Relaxed structures: WSiC2

In WSiC2, every Si atom was replaced by Ti, Ge, Sn or Hf. Each began in the structure of WSiC2, and the atoms and the lattice relaxed within its symmetry.

WTiC2 (P-6m2), relaxed in PBE (Quantum ESPRESSO):
{"group": "P-6m2", "cell": {"a": 3.611, "c": 4.268}, "sites": [["C", "1b", 0, 0, 0.5], ["C", "1c", "1/3", "2/3", 0], ["Ti", "1a", 0, 0, 0], ["W", "1d", "1/3", "2/3", 0.5]]}

WGeC2 (P3m1), relaxed in PBE (Quantum ESPRESSO):
{"group": "P3m1", "cell": {"a": 3.2, "c": 5.751}, "sites": [["C", "1b", "1/3", "2/3", 0.859], ["C", "1c", "2/3", "1/3", 0.3758], ["Ge", "1b", "1/3", "2/3", 0.4997], ["W", "1c", "2/3", "1/3", 0.0155]]}

WSnC2 (P3m1), relaxed in PBE (Quantum ESPRESSO):
{"group": "P3m1", "cell": {"a": 3.372, "c": 6.029}, "sites": [["C", "1b", "1/3", "2/3", 0.8884], ["C", "1c", "2/3", "1/3", 0.3424], ["Sn", "1b", "1/3", "2/3", 0.5068], ["W", "1c", "2/3", "1/3", 0.0124]]}

WHfC2 (P-6m2), relaxed in PBE (Quantum ESPRESSO):
{"group": "P-6m2", "cell": {"a": 3.732, "c": 4.423}, "sites": [["C", "1b", 0, 0, 0.5], ["C", "1c", "1/3", "2/3", 0], ["Hf", "1a", 0, 0, 0], ["W", "1d", "1/3", "2/3", 0.5]]}

WTiC2 (P3m1), held on the lattice of WSiC2, relaxed in PBE (Quantum ESPRESSO):
{"group": "P3m1", "cell": {"a": 3.111, "c": 5.621}, "sites": [["C", "1b", "1/3", "2/3", 0.8621], ["C", "1c", "2/3", "1/3", 0.3656], ["Ti", "1b", "1/3", "2/3", 0.5038], ["W", "1c", "2/3", "1/3", 0.0185]]}
